TaW2ZrSe8 (Pmm2)

TaW2ZrSe8 was built from TaW2MoS8 (Pmm2; itself made from WS2 by substitution) by replacing Mo by Zr, then replacing S by Se.

How was it computed?
r2SCAN+D3(BJ): meta-GGA DFT (VASP), gave the structure
PBE+D3(BJ): plane-wave DFT (VASP), relaxed for itself

Computing times, on virtual CPUs of a shared server
Method | k-points | One run
r2SCAN+D3(BJ) (VASP) | 9×3×5 | not given
r2SCAN+D3(BJ) (GPAW) | 9×3×5 | 3 min on 8 CPUs
PBE+D3(BJ) (VASP) | 9×3×5 | not given
r2SCAN+rVV10 (VASP) | 9×3×5 | not given
One run is the wall time to compute the 12-atom cell from scratch, at fixed geometry with those k-points, plus any analysis of its bands, orbitals and charges, which differs between methods.

The density of states is a broadened average over interpolated bands, and can be 20% or more from the value at the Fermi level itself.

Where are the atoms?
data_TaW2ZrSe8
_symmetry_space_group_name_H-M 'Pmm2'
_symmetry_Int_Tables_number 25
_cell_length_a 3.416
_cell_length_b 12.948
_cell_length_c 5.971
_cell_angle_alpha 90
_cell_angle_beta 90
_cell_angle_gamma 90
loop_
_atom_site_label
_atom_site_fract_x
_atom_site_fract_y
_atom_site_fract_z
Se1 0.5 0.3643 0.3459
Se2 0 0.1289 0.1611
Se3 0 0.3748 0.8224
Se4 0.5 0.1245 0.6679
Zr1 0 0.5 0.1872
Ta1 0.5 0 0.3232
W1 0 0 0.8383
W2 0.5 0.5 0.6565

What does the calculation predict?
Method | Formation energy (eV/atom) | Volume per atom (Å³) | Density of states within 0.4 eV of E_F (states/eV per atom)
r2SCAN+D3(BJ) | −0.824 | 22.01 | 0.41
PBE+D3(BJ) | −0.721 | 21.18 | 0.50

It has no band gap in r2SCAN+D3(BJ), and the states at the Fermi level are mainly W d, Se p and Ta d.